Crystal record: AlIn3Ga2As2P4 (C2)

AlIn3Ga2As2P4 was built from In2GaAsSb2 (I-4m2; itself made from InSb by substitution) by replacing Sb by P, then replacing 25% of the In by Al in an ordered pattern.

HSE06: hybrid DFT (our DFT code), gave the structure
r2SCAN: meta-GGA DFT (our DFT code), relaxed for itself
PET-OMAD-S: machine-learned potential, relaxed for itself

Computing times, on virtual CPUs of a shared AMD EPYC server
Method | k-points | One run
HSE06 (our DFT code) | 3×3×3 | 81 s on 2 CPUs
r2SCAN (our DFT code) | 4×4×4 | 93 s on 1 CPU
SCAN (VASP) | 4×4×4 | not given
PET-OMAD-S | n/a | under 1 s on 1 CPU
One run is the wall time to compute the 12-atom cell from scratch, at fixed geometry with those k-points, plus any analysis of its bands, orbitals and charges, which differs between methods. Semilocal runs correct the energies, forces and stresses of HSE06 (our DFT code) for a coarse k-mesh, and a single run's time leaves them out.

The formation energy's elemental references include orthorhombic P. The HSE06 k-mesh is coarse, which can put its gap about 0.05 eV off.

The crystal is monoclinic (C2). Its primitive cell in POSCAR format:
AlIn3Ga2As2P4
1.0
-4.0643 4.0503 0
-4.0648 -4.0508 0
2.0324 2.0254 8.6606
Ga As Al In P
2 2 1 3 4
Direct
0 0.9984 0.9968
0.5 0.4973 0.9945
0.7646 0.0168 0.5096
0.2354 0.4928 0.5096
0 0.342 0.684
0.5 0.8398 0.6795
0.5 0.1621 0.3243
0 0.6598 0.3196
0.7459 0.3222 0.146
0.2541 0.8237 0.146
0.7609 0.6623 0.8451
0.2391 0.1828 0.8451

At 0 K, HSE06 finds no imaginary vibration at the zone centre.

Method | Band gap (eV) | Formation energy (eV/atom) | Volume per atom (Å³) | Bulk modulus (GPa)
HSE06 | 1.62 | −0.428 | 23.76 | n/a
r2SCAN | 1.27 | −0.448 | 23.73 | n/a
PET-OMAD-S | n/a | −0.290 | 23.54 | 67

In HSE06 the gap is direct in this ordered cell. PBEsol in our DFT code disagrees on the band gap, giving 0.79 eV. The tight-binding model GFN1-xTB has no result, as it failed a test of convergence.